Relaxed structures: TaFe4Au

In TaFe4Au, every Fe atom was replaced by Mn, Co or Ru. Each began in the structure of TaFe4Au, and the atoms and the lattice relaxed within its symmetry.

TaFe4Au (F-43m), spin-polarized, relaxed in TM (VASP):
{"group": "F-43m", "cell": {"a": 6.725}, "sites": [["Au", "4c", 0.25, 0.25, 0.25], ["Fe", "16e", 0.1251, 0.1251, 0.6251], ["Ta", "4a", 0, 0, 0]]}

TaFe4Au (F-43m), spin-polarized, relaxed in HSE06 (our DFT code) (doubtful):
{"group": "F-43m", "cell": {"a": 6.948}, "sites": [["Au", "4c", 0.25, 0.25, 0.25], ["Fe", "16e", 0.1265, 0.1265, 0.6265], ["Ta", "4a", 0, 0, 0]]}

TaMn4Au (F-43m), spin-polarized, relaxed in LDA (GPAW) (doubtful):
{"group": "F-43m", "cell": {"a": 6.649}, "sites": [["Au", "4c", 0.25, 0.25, 0.25], ["Mn", "16e", 0.1225, 0.1225, 0.6225], ["Ta", "4a", 0, 0, 0]]}

TaMn4Au (F-43m), spin-polarized, relaxed in r2SCAN (our DFT code) (doubtful):
{"group": "F-43m", "cell": {"a": 7.16}, "sites": [["Au", "4c", 0.25, 0.25, 0.25], ["Mn", "16e", 0.126, 0.126, 0.626], ["Ta", "4a", 0, 0, 0]]}

TaMn4Au (F-43m), spin-polarized, relaxed in TM (VASP):
{"group": "F-43m", "cell": {"a": 6.727}, "sites": [["Au", "4c", 0.25, 0.25, 0.25], ["Mn", "16e", 0.1244, 0.1244, 0.6244], ["Ta", "4a", 0, 0, 0]]}

TaMn4Au (F-43m), spin-polarized, relaxed in HSE06 (our DFT code) (doubtful):
{"group": "F-43m", "cell": {"a": 7.349}, "sites": [["Au", "4c", 0.25, 0.25, 0.25], ["Mn", "16e", 0.1247, 0.1247, 0.6247], ["Ta", "4a", 0, 0, 0]]}

TaCo4Au (F-43m), spin-polarized, relaxed in LDA (GPAW):
{"group": "F-43m", "cell": {"a": 6.586}, "sites": [["Au", "4c", 0.25, 0.25, 0.25], ["Co", "16e", 0.1247, 0.1247, 0.6247], ["Ta", "4a", 0, 0, 0]]}

TaCo4Au (F-43m), spin-polarized, relaxed in r2SCAN (our DFT code) (doubtful):
{"group": "F-43m", "cell": {"a": 6.742}, "sites": [["Au", "4c", 0.25, 0.25, 0.25], ["Co", "16e", 0.1258, 0.1258, 0.6258], ["Ta", "4a", 0, 0, 0]]}

TaCo4Au (F-43m), spin-polarized, relaxed in TM (VASP) (doubtful):
{"group": "F-43m", "cell": {"a": 6.679}, "sites": [["Au", "4c", 0.25, 0.25, 0.25], ["Co", "16e", 0.1256, 0.1256, 0.6256], ["Ta", "4a", 0, 0, 0]]}

TaCo4Au (F-43m), spin-polarized, relaxed in HSE06 (our DFT code) (doubtful):
{"group": "F-43m", "cell": {"a": 6.881}, "sites": [["Au", "4c", 0.25, 0.25, 0.25], ["Co", "16e", 0.1293, 0.1293, 0.6293], ["Ta", "4a", 0, 0, 0]]}

TaRu4Au (F-43m), unstable to distortion according to a learned potential, relaxed in LDA (GPAW):
{"group": "F-43m", "cell": {"a": 7.075}, "sites": [["Au", "4c", 0.25, 0.25, 0.25], ["Ru", "16e", 0.1245, 0.1245, 0.6245], ["Ta", "4a", 0, 0, 0]]}

TaRu4Au (F-43m), unstable to distortion according to a learned potential, relaxed in r2SCAN (our DFT code):
{"group": "F-43m", "cell": {"a": 7.158}, "sites": [["Au", "4c", 0.25, 0.25, 0.25], ["Ru", "16e", 0.1246, 0.1246, 0.6246], ["Ta", "4a", 0, 0, 0]]}

TaRu4Au (F-43m), unstable to distortion according to a learned potential, relaxed in TM (VASP):
{"group": "F-43m", "cell": {"a": 7.155}, "sites": [["Au", "4c", 0.25, 0.25, 0.25], ["Ru", "16e", 0.1247, 0.1247, 0.6247], ["Ta", "4a", 0, 0, 0]]}

TaRu4Au (F-43m), unstable to distortion according to a learned potential, relaxed in HSE06 (our DFT code):
{"group": "F-43m", "cell": {"a": 7.125}, "sites": [["Au", "4c", 0.25, 0.25, 0.25], ["Ru", "16e", 0.1248, 0.1248, 0.6248], ["Ta", "4a", 0, 0, 0]]}

TaRu4Au (F-43m), held on the lattice of TaFe4Au, relaxed in PBEsol (our DFT code):
{"group": "F-43m", "cell": {"a": 6.696}, "sites": [["Au", "4c", 0.25, 0.25, 0.25], ["Ru", "16e", 0.1246, 0.1246, 0.6246], ["Ta", "4a", 0, 0, 0]]}

TaRu4Au (F-43m), held on the lattice of TaFe4Au, relaxed in LDA (GPAW):
{"group": "F-43m", "cell": {"a": 6.637}, "sites": [["Au", "4c", 0.25, 0.25, 0.25], ["Ru", "16e", 0.1246, 0.1246, 0.6246], ["Ta", "4a", 0, 0, 0]]}

TaRu4Au (F-43m), held on the lattice of TaFe4Au, relaxed in r2SCAN (our DFT code):
{"group": "F-43m", "cell": {"a": 6.857}, "sites": [["Au", "4c", 0.25, 0.25, 0.25], ["Ru", "16e", 0.1246, 0.1246, 0.6246], ["Ta", "4a", 0, 0, 0]]}

TaRu4Au (F-43m), held on the lattice of TaFe4Au, relaxed in TM (VASP):
{"group": "F-43m", "cell": {"a": 6.725}, "sites": [["Au", "4c", 0.25, 0.25, 0.25], ["Ru", "16e", 0.1246, 0.1246, 0.6246], ["Ta", "4a", 0, 0, 0]]}

TaRu4Au (F-43m), held on the lattice of TaFe4Au, relaxed in HSE06 (our DFT code):
{"group": "F-43m", "cell": {"a": 6.948}, "sites": [["Au", "4c", 0.25, 0.25, 0.25], ["Ru", "16e", 0.1246, 0.1246, 0.6246], ["Ta", "4a", 0, 0, 0]]}
